Relaxed structures: Mg3CdZn4O8

One point defect at a time was put into Mg3CdZn4O8: O vacancy (site 3 of 8); Mg vacancy (site 1 of 3); Zn-on-Mg antisite (site 2 of 3). The perfect cell has 48 atoms. Its lattice was held, and the atoms relaxed.

Mg3CdZn4O8 (P3m1), relaxed in r2SCAN+rVV10:
{"group": "P3m1", "cell": {"a": 3.27, "c": 21.108}, "sites": [["Cd", "1c", "2/3", "1/3", 0.5036], ["Mg", "1b", "1/3", "2/3", 0.6353], ["Mg", "1b", "1/3", "2/3", 0.8776], ["Mg", "1c", "2/3", "1/3", 0.7564], ["O", "1b", "1/3", "2/3", 0.2149], ["O", "1b", "1/3", "2/3", 0.4568], ["O", "1b", "1/3", "2/3", 0.7285], ["O", "1b", "1/3", "2/3", 0.9709], ["O", "1c", "2/3", "1/3", 0.0934], ["O", "1c", "2/3", "1/3", 0.3364], ["O", "1c", "2/3", "1/3", 0.6086], ["O", "1c", "2/3", "1/3", 0.8495], ["Zn", "1b", "1/3", "2/3", 0.1214], ["Zn", "1b", "1/3", "2/3", 0.3644], ["Zn", "1c", "2/3", "1/3", 0.243], ["Zn", "1c", "2/3", "1/3", 0]]}

A neutral O vacancy (site 3 of 8) in Mg3CdZn4O8 (P3m1), 48-atom cell, relaxed in r2SCAN:
{"group": "P31m", "cell": {"a": 5.68, "c": 21.161}, "sites": [["Cd", "3c", 0, 0.2832, 0.5014], ["Mg", "1a", 0, 0, 0.1243], ["Mg", "1a", 0, 0, 0.3671], ["Mg", "2b", "1/3", "2/3", 0.1239], ["Mg", "2b", "1/3", "2/3", 0.3688], ["Mg", "3c", 0, 0.3341, 0.2462], ["O", "1a", 0, 0, 0.0294], ["O", "1a", 0, 0, 0.273], ["O", "1a", 0, 0, 0.7821], ["O", "2b", "1/3", "2/3", 0.0291], ["O", "2b", "1/3", "2/3", 0.274], ["O", "2b", "1/3", "2/3", 0.5369], ["O", "2b", "1/3", "2/3", 0.7827], ["O", "3c", 0, 0.3319, 0.6595], ["O", "3c", 0, 0.333, 0.9055], ["O", "3c", 0, 0.3332, 0.3949], ["O", "3c", 0, 0.3337, 0.1517], ["Zn", "1a", 0, 0, 0.6351], ["Zn", "1a", 0, 0, 0.8773], ["Zn", "2b", "1/3", "2/3", 0.6291], ["Zn", "2b", "1/3", "2/3", 0.8777], ["Zn", "3c", 0, 0.333, 0.0004], ["Zn", "3c", 0, 0.3345, 0.7546]]}

A neutral O vacancy (site 3 of 8) in Mg3CdZn4O8 (P3m1), 48-atom cell, relaxed in PBEsol:
{"group": "P31m", "cell": {"a": 5.679, "c": 21.152}, "sites": [["Cd", "3c", 0, 0.2826, 0.5022], ["Mg", "1a", 0, 0, 0.1242], ["Mg", "1a", 0, 0, 0.3683], ["Mg", "2b", "1/3", "2/3", 0.1238], ["Mg", "2b", "1/3", "2/3", 0.3703], ["Mg", "3c", 0, 0.3342, 0.2469], ["O", "1a", 0, 0, 0.0288], ["O", "1a", 0, 0, 0.274], ["O", "1a", 0, 0, 0.7819], ["O", "2b", "1/3", "2/3", 0.0286], ["O", "2b", "1/3", "2/3", 0.2751], ["O", "2b", "1/3", "2/3", 0.5367], ["O", "2b", "1/3", "2/3", 0.7819], ["O", "3c", 0, 0.3311, 0.6588], ["O", "3c", 0, 0.3328, 0.3965], ["O", "3c", 0, 0.3333, 0.9049], ["O", "3c", 0, 0.3338, 0.1521], ["Zn", "1a", 0, 0, 0.6323], ["Zn", "1a", 0, 0, 0.8768], ["Zn", "2b", "1/3", "2/3", 0.629], ["Zn", "2b", "1/3", "2/3", 0.8768], ["Zn", "3c", 0, 0.3331, 0.9998], ["Zn", "3c", 0, 0.3336, 0.7538]]}

A neutral O vacancy (site 3 of 8) in Mg3CdZn4O8 (P3m1), 48-atom cell, relaxed in r2SCAN+rVV10:
{"group": "P31m", "cell": {"a": 5.664, "c": 21.108}, "sites": [["Cd", "3c", 0, 0.2827, 0.5021], ["Mg", "1a", 0, 0, 0.1242], ["Mg", "1a", 0, 0, 0.3676], ["Mg", "2b", "1/3", "2/3", 0.1238], ["Mg", "2b", "1/3", "2/3", 0.3695], ["Mg", "3c", 0, 0.3342, 0.2465], ["O", "1a", 0, 0, 0.0292], ["O", "1a", 0, 0, 0.2735], ["O", "1a", 0, 0, 0.7821], ["O", "2b", "1/3", "2/3", 0.029], ["O", "2b", "1/3", "2/3", 0.2746], ["O", "2b", "1/3", "2/3", 0.5371], ["O", "2b", "1/3", "2/3", 0.7821], ["O", "3c", 0, 0.3308, 0.659], ["O", "3c", 0, 0.333, 0.3957], ["O", "3c", 0, 0.3333, 0.9052], ["O", "3c", 0, 0.3337, 0.1519], ["Zn", "1a", 0, 0, 0.6323], ["Zn", "1a", 0, 0, 0.8771], ["Zn", "2b", "1/3", "2/3", 0.6295], ["Zn", "2b", "1/3", "2/3", 0.8771], ["Zn", "3c", 0, 0.3332, 0], ["Zn", "3c", 0, 0.3336, 0.7541]]}

A neutral Mg vacancy (site 1 of 3) in Mg3CdZn4O8 (P3m1), 48-atom cell, spin-polarized, relaxed in r2SCAN:
{"group": "P31m", "cell": {"a": 5.68, "c": 21.161}, "sites": [["Cd", "3c", 0, 0.3306, 0.4958], ["Mg", "1a", 0, 0, 0.132], ["Mg", "2b", "1/3", "2/3", 0.119], ["Mg", "2b", "1/3", "2/3", 0.3615], ["Mg", "3c", 0, 0.3384, 0.2398], ["O", "1a", 0, 0, 0.0322], ["O", "1a", 0, 0, 0.2444], ["O", "1a", 0, 0, 0.5456], ["O", "1a", 0, 0, 0.7862], ["O", "2b", "1/3", "2/3", 0.025], ["O", "2b", "1/3", "2/3", 0.2691], ["O", "2b", "1/3", "2/3", 0.5457], ["O", "2b", "1/3", "2/3", 0.7874], ["O", "3c", 0, 0.3313, 0.9073], ["O", "3c", 0, 0.3334, 0.6661], ["O", "3c", 0, 0.3459, 0.1455], ["O", "3c", 0, 0.3862, 0.3983], ["Zn", "1a", 0, 0, 0.6374], ["Zn", "1a", 0, 0, 0.8798], ["Zn", "2b", "1/3", "2/3", 0.6366], ["Zn", "2b", "1/3", "2/3", 0.8817], ["Zn", "3c", 0, 0.3272, 0.0022], ["Zn", "3c", 0, 0.3345, 0.7594]]}

A neutral Mg vacancy (site 1 of 3) in Mg3CdZn4O8 (P3m1), 48-atom cell, spin-polarized, relaxed in PBEsol:
{"group": "P31m", "cell": {"a": 5.679, "c": 21.152}, "sites": [["Cd", "3c", 0, 0.3301, 0.4956], ["Mg", "1a", 0, 0, 0.1331], ["Mg", "2b", "1/3", "2/3", 0.1187], ["Mg", "2b", "1/3", "2/3", 0.3629], ["Mg", "3c", 0, 0.3392, 0.2403], ["O", "1a", 0, 0, 0.032], ["O", "1a", 0, 0, 0.243], ["O", "1a", 0, 0, 0.5457], ["O", "1a", 0, 0, 0.7859], ["O", "2b", "1/3", "2/3", 0.0242], ["O", "2b", "1/3", "2/3", 0.27], ["O", "2b", "1/3", "2/3", 0.5455], ["O", "2b", "1/3", "2/3", 0.7873], ["O", "3c", 0, 0.3312, 0.9071], ["O", "3c", 0, 0.3335, 0.6659], ["O", "3c", 0, 0.3468, 0.1455], ["O", "3c", 0, 0.3793, 0.3988], ["Zn", "1a", 0, 0, 0.6373], ["Zn", "1a", 0, 0, 0.8796], ["Zn", "2b", "1/3", "2/3", 0.6363], ["Zn", "2b", "1/3", "2/3", 0.8816], ["Zn", "3c", 0, 0.3267, 0.002], ["Zn", "3c", 0, 0.3345, 0.7592]]}

A neutral Mg vacancy (site 1 of 3) in Mg3CdZn4O8 (P3m1), 48-atom cell, spin-polarized, relaxed in r2SCAN+rVV10:
{"group": "P31m", "cell": {"a": 5.664, "c": 21.108}, "sites": [["Cd", "3c", 0, 0.3295, 0.4955], ["Mg", "1a", 0, 0, 0.1324], ["Mg", "2b", "1/3", "2/3", 0.119], ["Mg", "2b", "1/3", "2/3", 0.3616], ["Mg", "3c", 0, 0.3386, 0.2399], ["O", "1a", 0, 0, 0.0324], ["O", "1a", 0, 0, 0.244], ["O", "1a", 0, 0, 0.5461], ["O", "1a", 0, 0, 0.7861], ["O", "2b", "1/3", "2/3", 0.0248], ["O", "2b", "1/3", "2/3", 0.2692], ["O", "2b", "1/3", "2/3", 0.5455], ["O", "2b", "1/3", "2/3", 0.7876], ["O", "3c", 0, 0.3311, 0.9074], ["O", "3c", 0, 0.3338, 0.6661], ["O", "3c", 0, 0.3462, 0.1455], ["O", "3c", 0, 0.381, 0.3979], ["Zn", "1a", 0, 0, 0.6378], ["Zn", "1a", 0, 0, 0.8797], ["Zn", "2b", "1/3", "2/3", 0.6365], ["Zn", "2b", "1/3", "2/3", 0.8819], ["Zn", "3c", 0, 0.3268, 0.0023], ["Zn", "3c", 0, 0.3347, 0.7595]]}

A neutral Zn-on-Mg antisite (site 2 of 3) in Mg3CdZn4O8 (P3m1), 48-atom cell, relaxed in r2SCAN:
{"group": "P31m", "cell": {"a": 5.68, "c": 21.161}, "sites": [["Cd", "3c", 0, 0.3336, 0.4965], ["Mg", "1a", 0, 0, 0.3651], ["Mg", "2b", "1/3", "2/3", 0.122], ["Mg", "2b", "1/3", "2/3", 0.3645], ["Mg", "3c", 0, 0.3319, 0.2437], ["O", "1a", 0, 0, 0.0287], ["O", "1a", 0, 0, 0.2723], ["O", "1a", 0, 0, 0.543], ["O", "1a", 0, 0, 0.7851], ["O", "2b", "1/3", "2/3", 0.0289], ["O", "2b", "1/3", "2/3", 0.2714], ["O", "2b", "1/3", "2/3", 0.5431], ["O", "2b", "1/3", "2/3", 0.7851], ["O", "3c", 0, 0.3333, 0.6635], ["O", "3c", 0, 0.3333, 0.9067], ["O", "3c", 0, 0.3337, 0.3915], ["O", "3c", 0, 0.3351, 0.1507], ["Zn", "1a", 0, 0, 0.1226], ["Zn", "1a", 0, 0, 0.6354], ["Zn", "1a", 0, 0, 0.8786], ["Zn", "2b", "1/3", "2/3", 0.6355], ["Zn", "2b", "1/3", "2/3", 0.8786], ["Zn", "3c", 0, 0.3333, 0.7569], ["Zn", "3c", 0, 0.334, 0.0001]]}

A neutral Zn-on-Mg antisite (site 2 of 3) in Mg3CdZn4O8 (P3m1), 48-atom cell, relaxed in PBEsol:
{"group": "P31m", "cell": {"a": 5.679, "c": 21.152}, "sites": [["Cd", "3c", 0, 0.3336, 0.4966], ["Mg", "1a", 0, 0, 0.366], ["Mg", "2b", "1/3", "2/3", 0.1217], ["Mg", "2b", "1/3", "2/3", 0.3653], ["Mg", "3c", 0, 0.3316, 0.244], ["O", "1a", 0, 0, 0.0285], ["O", "1a", 0, 0, 0.2729], ["O", "1a", 0, 0, 0.543], ["O", "1a", 0, 0, 0.7848], ["O", "2b", "1/3", "2/3", 0.0283], ["O", "2b", "1/3", "2/3", 0.2718], ["O", "2b", "1/3", "2/3", 0.5431], ["O", "2b", "1/3", "2/3", 0.7849], ["O", "3c", 0, 0.3332, 0.9064], ["O", "3c", 0, 0.3333, 0.6634], ["O", "3c", 0, 0.3338, 0.3922], ["O", "3c", 0, 0.3342, 0.1506], ["Zn", "1a", 0, 0, 0.1225], ["Zn", "1a", 0, 0, 0.6353], ["Zn", "1a", 0, 0, 0.8783], ["Zn", "2b", "1/3", "2/3", 0.6354], ["Zn", "2b", "1/3", "2/3", 0.8784], ["Zn", "3c", 0, 0.3334, 0.7568], ["Zn", "3c", 0, 0.3337, 0.9997]]}

A neutral Zn-on-Mg antisite (site 2 of 3) in Mg3CdZn4O8 (P3m1), 48-atom cell, relaxed in r2SCAN+rVV10:
{"group": "P31m", "cell": {"a": 5.664, "c": 21.108}, "sites": [["Cd", "3c", 0, 0.3336, 0.4965], ["Mg", "1a", 0, 0, 0.3652], ["Mg", "2b", "1/3", "2/3", 0.1219], ["Mg", "2b", "1/3", "2/3", 0.3646], ["Mg", "3c", 0, 0.3319, 0.2437], ["O", "1a", 0, 0, 0.0285], ["O", "1a", 0, 0, 0.2723], ["O", "1a", 0, 0, 0.5432], ["O", "1a", 0, 0, 0.7851], ["O", "2b", "1/3", "2/3", 0.0288], ["O", "2b", "1/3", "2/3", 0.2714], ["O", "2b", "1/3", "2/3", 0.5434], ["O", "2b", "1/3", "2/3", 0.7851], ["O", "3c", 0, 0.3332, 0.6636], ["O", "3c", 0, 0.3333, 0.9066], ["O", "3c", 0, 0.3337, 0.3915], ["O", "3c", 0, 0.3351, 0.1506], ["Zn", "1a", 0, 0, 0.1224], ["Zn", "1a", 0, 0, 0.6356], ["Zn", "1a", 0, 0, 0.8786], ["Zn", "2b", "1/3", "2/3", 0.6357], ["Zn", "2b", "1/3", "2/3", 0.8785], ["Zn", "3c", 0, 0.3333, 0.757], ["Zn", "3c", 0, 0.334, 0]]}
